Triclinic V2Pt2S6TeSe from first principles

This crystal was built from TiPtS3Se (Cm; itself made from PtS2 by substitution) by replacing 50% of the Se by Te in an ordered pattern, then replacing Ti by V.

Method
We optimised the atoms and lattice with plane-wave r2SCAN+D3(BJ). For comparison we relaxed it with rVV10.

Computing times, on virtual CPUs of a shared AMD EPYC server
Method | k-points | One run
r2SCAN+D3(BJ) | 6×6×5 | 2.3 min on 6 CPUs
rVV10 | 6×6×5 | 3 min on 2 CPUs
r2SCAN | 6×6×5 | 2.3 min on 6 CPUs
HSE06+D3(BJ) | 6×6×5 | 3 min on 16 CPUs
PBEsol+DMFT (w2dynamics) | 6×6×6 | not given
One run is the wall time to compute the 12-atom cell from scratch, at fixed geometry with those k-points, plus any analysis of its bands, orbitals and charges, which differs between methods. DMFT's k-points and times are for primitive cells, which can have fewer atoms, and one run covers its bands and all the iterations of its loop.

r2SCAN+D3(BJ) tends to overstate a metal's moments. The formation energy's elemental references include the S8 molecule. The density of states is a broadened average over interpolated bands, and can be 20% or more from the value at the Fermi level itself. Bulk V2Pt2S6TeSe was computed with parallel spins. At its relaxed geometry under rVV10, the lower of two antiparallel starts ends within 15 meV per magnetic atom, so the true order is left open.

Structure
The crystal is triclinic (P1). Its primitive cell in extended XYZ format, in Å:
12
Lattice="-3.6507 -1.7478 -5.2102 -6.5673 1.7605 -0.1562 2.9095 3.5086 -5.0582" pbc="T T T"
S -2.733 1.775 -9.164
S -5.644 1.743 -4.102
S -1.388 1.771 -6.235
S -4.302 1.753 -1.185
S -4.498 0.014 -6.825
S -4.564 3.505 -6.906
V -2.406 3.511 -7.48
V -2.362 0.008 -7.53
Te -2.816 0.006 -3.643
Se -2.979 3.519 -3.759
Pt -6.538 1.738 -0.333
Pt -3.621 1.784 -5.384

Properties
Method | Formation energy (eV/atom) | Spin moment per atom (μB) | Volume per atom (Å³) | Density of states within 0.4 eV of E_F (states/eV per atom)
r2SCAN+D3(BJ) | −0.696 | 0.17 | 19.68 | 0.25
rVV10 | −0.593 | 0.16 | 20.35 | 0.44

It has no band gap in r2SCAN+D3(BJ). Dynamical mean-field theory (PBEsol+DMFT in w2dynamics; U = 4.9 eV and J = 0.64 eV on V d; a static U of 3 eV on S p and 3 eV on Se p and 2 eV on Te p) describes the paramagnet at 600 K. Such results depend on U and J, and some true Mott insulators stay metals. The paramagnet is a metal whose quasiparticles are damped, so its mass enhancement is rough. It has a mass enhancement of 2.9 and unscreened d moments of up to 1.2 μB.